Relaxed structures: Mg3Si2

In Mg3Si2, a fraction x of the Si atoms was replaced by Ge. Every composition used one cell of 10 atoms with 4 of these sites, and the atoms and the lattice relaxed.

Mg3Si2 (P4/mbm), relaxed in PBEsol (VASP):
{"group": "P4/mbm", "cell": {"a": 6.857, "c": 4.018}, "sites": [["Mg", "2a", 0, 0, 0], ["Mg", "4h", 0.1763, 0.6763, 0.5], ["Si", "4g", 0.121, 0.379, 0]]}

Mg3Si2 (P4/mbm), relaxed in TM (VASP):
{"group": "P4/mbm", "cell": {"a": 6.825, "c": 3.971}, "sites": [["Mg", "2a", 0, 0, 0], ["Mg", "4h", 0.1757, 0.6757, 0.5], ["Si", "4g", 0.1209, 0.3791, 0]]}

Mg6Si3Ge (Amm2), relaxed in PBEsol (VASP):
{"group": "Amm2", "cell": {"a": 4.039, "b": 9.717, "c": 9.74}, "sites": [["Ge", "2a", 0, 0, 0.876], ["Mg", "2b", 0.5, 0, 0.3238], ["Mg", "2b", 0.5, 0, 0.6716], ["Mg", "4d", 0, 0.2487, 0.2499], ["Mg", "4e", 0.5, 0.1774, 0.003], ["Si", "2a", 0, 0, 0.1235], ["Si", "4d", 0, 0.1212, 0.4998]]}

Mg6Si3Ge (Amm2), relaxed in TM (VASP):
{"group": "Amm2", "cell": {"a": 3.993, "b": 9.665, "c": 9.696}, "sites": [["Ge", "2a", 0, 0, 0.877], ["Mg", "2b", 0.5, 0, 0.3244], ["Mg", "2b", 0.5, 0, 0.671], ["Mg", "4d", 0, 0.2491, 0.2496], ["Mg", "4e", 0.5, 0.1772, 0.0028], ["Si", "2a", 0, 0, 0.1238], ["Si", "4d", 0, 0.1212, 0.4994]]}

Mg3SiGe (Pmc21), relaxed in PBEsol (VASP):
{"group": "Pmc2_1", "cell": {"a": 4.06, "b": 6.906, "c": 6.897}, "sites": [["Ge", "2a", 0, 0.1258, 0.1245], ["Mg", "2a", 0, 0.2526, 0.5004], ["Mg", "2b", 0.5, 0.0809, 0.8243], ["Mg", "2b", 0.5, 0.4303, 0.1743], ["Si", "2a", 0, 0.374, 0.8766]]}

Mg3SiGe (Pmc21), relaxed in TM (VASP):
{"group": "Pmc2_1", "cell": {"a": 4.015, "b": 6.866, "c": 6.864}, "sites": [["Ge", "2a", 0, 0.1268, 0.1274], ["Mg", "2a", 0, 0.2524, 0.5003], ["Mg", "2b", 0.5, 0.0819, 0.824], ["Mg", "2b", 0.5, 0.4304, 0.1718], ["Si", "2a", 0, 0.3736, 0.8764]]}

Mg6SiGe3 (Amm2), relaxed in PBEsol (VASP):
{"group": "Amm2", "cell": {"a": 4.076, "b": 9.818, "c": 9.783}, "sites": [["Ge", "2a", 0, 0, 0.6247], ["Ge", "4d", 0, 0.1268, 0.0002], ["Mg", "2b", 0.5, 0, 0.1784], ["Mg", "2b", 0.5, 0, 0.8267], ["Mg", "4d", 0, 0.2486, 0.2502], ["Mg", "4e", 0.5, 0.1721, 0.4967], ["Si", "2a", 0, 0, 0.376]]}

Mg3Ge2 (P4/mbm), relaxed in PBEsol (VASP):
{"group": "P4/mbm", "cell": {"a": 6.958, "c": 4.092}, "sites": [["Ge", "4g", 0.1272, 0.3728, 0], ["Mg", "2a", 0, 0, 0], ["Mg", "4h", 0.173, 0.673, 0.5]]}

Mg3Ge2 (P4/mbm), relaxed in TM (VASP):
{"group": "P4/mbm", "cell": {"a": 6.894, "c": 4.064}, "sites": [["Ge", "4g", 0.1316, 0.3684, 0], ["Mg", "2a", 0, 0, 0], ["Mg", "4h", 0.1694, 0.6694, 0.5]]}
